Computed properties of AuIn5S8 (F-43m)

AuIn5S8 was built from AgIn5S8 (F-43m) by replacing Ag by Au.

How was it computed?
VASP relaxed the cell in PBEsol, with PBE PAW potentials (S, In_d, Au), a 500 eV cutoff, Gaussian smearing of 0.1 eV. A copy was also relaxed with the machine-learned potential PET-MAD-S 1.6.

Computing times, on virtual CPUs of a shared server
Method | k-points | One run
PBEsol (VASP) | 5×5×5 | 1.8 min on 2 CPUs
PET-MAD-S 1.6 | n/a | under 1 s on 1 CPU
One run is the wall time to compute the 14-atom cell from scratch, at fixed geometry with those k-points, plus any analysis of its bands, orbitals and charges, which differs between methods.

The density of states is a broadened average over interpolated bands, and can be 20% or more from the value at the Fermi level itself. The orbitals' densities at the program's own Fermi level add up to more than the PBEsol density of states. Two such values in three are over 10% too low, and some by half. The formation energy's elemental references include the S8 molecule.

Where are the atoms?
The crystal is cubic (F-43m). Its primitive cell in extended XYZ format, in Å:
14
Lattice="-3.8169 -3.8169 5.398 0 -7.6339 0 3.8169 -3.8169 5.398" pbc="T T T"
S 0 -5.812 6.686
S -1.821 -7.634 4.11
S 0 -9.455 6.686
S 1.821 -7.634 4.11
S -1.768 -3.817 3.949
S 1.768 -3.817 3.949
S 0 -2.049 1.449
S 0 -5.585 1.449
Au 0 -11.451 8.097
In 0 0 0
In -1.823 -7.634 6.687
In 0 -5.811 4.109
In 1.823 -7.634 6.687
In 0 -9.457 4.109

What does the calculation predict?
Property | PBEsol | PET-MAD-S 1.6
Formation energy (eV/atom) | −0.524 | −0.702
Volume per atom (Å³) | 22.47 | 22.80
Bulk modulus (GPa) | n/a | 73
Density of states within 0.4 eV of E_F (states/eV per atom) | 0.05 | n/a
Shear modulus (GPa) | n/a | 22
Debye temperature from elasticity (K) | n/a | 238
Highest phonon at Γ (cm⁻¹) | n/a | 361

It has no band gap in PBEsol, and the states at the Fermi level are mainly S p and In s.

What is known of its stability?
At 0 K, local-orbital PBE in the program SIESTA finds no imaginary vibration at the zone centre.